Relaxed structures: SrCu3O4

In SrCu3O4, a fraction x of the Cu atoms was replaced by Co. Every composition used one cell of 8 atoms with 3 of these sites, and the atoms and the lattice relaxed.

SrCu3O4 (P4/mmm), spin-polarized, relaxed in HSE06 (doubtful):
{"group": "P4/mmm", "cell": {"a": 5.489, "c": 3.593}, "sites": [["Cu", "1d", 0.5, 0.5, 0.5], ["Cu", "2e", 0, 0.5, 0.5], ["O", "4k", 0.251, 0.251, 0.5], ["Sr", "1a", 0, 0, 0]]}

SrCoCu2O4 (P4/mmm), spin-polarized, relaxed in HSE06:
{"group": "P4/mmm", "cell": {"a": 5.53, "c": 3.543}, "sites": [["Co", "1d", 0.5, 0.5, 0.5], ["Cu", "2e", 0, 0.5, 0.5], ["O", "4k", 0.2616, 0.2616, 0.5], ["Sr", "1a", 0, 0, 0]]}

SrCo2CuO4 (P4/mmm), spin-polarized, relaxed in r2SCAN (doubtful):
{"group": "P4/mmm", "cell": {"a": 5.516, "c": 3.522}, "sites": [["Co", "2e", 0, 0.5, 0.5], ["Cu", "1d", 0.5, 0.5, 0.5], ["O", "4k", 0.2517, 0.2517, 0.5], ["Sr", "1a", 0, 0, 0]]}

SrCo3O4 (P4/mmm), spin-polarized, relaxed in PBEsol:
{"group": "P4/mmm", "cell": {"a": 5.327, "c": 3.572}, "sites": [["Co", "1d", 0.5, 0.5, 0.5], ["Co", "2e", 0, 0.5, 0.5], ["O", "4k", 0.255, 0.255, 0.5], ["Sr", "1a", 0, 0, 0]]}
